Computed properties of AuNi4In (Cmmm)

AuNi4In was modelled from AuAg4In (Cmmm) by replacing Ag by Ni.

Our DFT code relaxed the cell in r2SCAN, with our DFT code's soft PAW datasets, plane waves to 500 eV, Gaussian smearing of 0.1 eV. A copy was also relaxed with the hybrid HSEsol (our DFT code), PBEsol (our DFT code) and the machine-learned potential PET-OMat-S.

Computing times, on virtual CPUs of a shared AMD EPYC server
Method | k-points | One run
r2SCAN (our DFT code) | 10×10×10 | 75 s on 1 CPU
PBEsol (our DFT code) | 10×10×10 | 53 s on 1 CPU
HLE17 (VASP) | 10×10×10 | not given
r2SCAN+rVV10 (our DFT code) | 10×10×10 | 60 s on 1 CPU
HSEsol (our DFT code) | 8×8×8 | 42 s on 6 CPUs
PET-OMat-S | n/a | under 1 s on 1 CPU
One run is the wall time to compute the 6-atom cell from scratch, at fixed geometry with those k-points, plus any analysis of its bands, orbitals and charges, which differs between methods.

The properties listed below are for a state with no moment on Ni. HSEsol tends to make a metal's bands too wide and its moments too large, so a GGA is often nearer to measurement. HSEsol is HSE06's screened hybrid on PBEsol in place of PBE. The density of states is a broadened average over interpolated bands, and can be 20% or more from the value at the Fermi level itself.

The crystal is orthorhombic (Cmmm). Its primitive cell in fractional coordinates:
a, b, c = 5.333, 5.333, 3.974 Å; α, β, γ = 90°, 90°, 136.15°
Ni 0.6828 0.3172 0
Ni 0.3172 0.6828 0
Ni 0.8192 0.1808 0.5
Ni 0.1808 0.8192 0.5
In 0.5 0.5 0.5
Au 0 0 0

Property | Method and value
Formation energy (eV/atom) | r2SCAN gives 0.032, PBEsol gives −0.016, PET-OMat-S gives −0.005
Volume per atom (Å³) | r2SCAN gives 13.05, HSEsol gives 12.62, PBEsol gives 12.89, PET-OMat-S gives 13.43
Bulk modulus (GPa) | r2SCAN gives 178, PBEsol gives 184, PET-OMat-S gives 158
Density of states at E_F (states/eV per atom) | r2SCAN gives 1.23, HSEsol gives 0.55, PBEsol gives 1.26
Shear modulus (GPa) | r2SCAN gives 50, PBEsol gives 53, PET-OMat-S gives 41
Debye temperature from elasticity (K) | r2SCAN gives 297, PBEsol gives 305, PET-OMat-S gives 270
Highest phonon at Γ (cm⁻¹) | PBEsol gives 242, PET-OMat-S gives 227

It has no band gap in r2SCAN, and the states at the Fermi level are mainly Ni d. It has none in HSEsol either.

At 0 K, PBEsol finds no imaginary vibration at the zone centre. In r2SCAN it is unstable against its elements.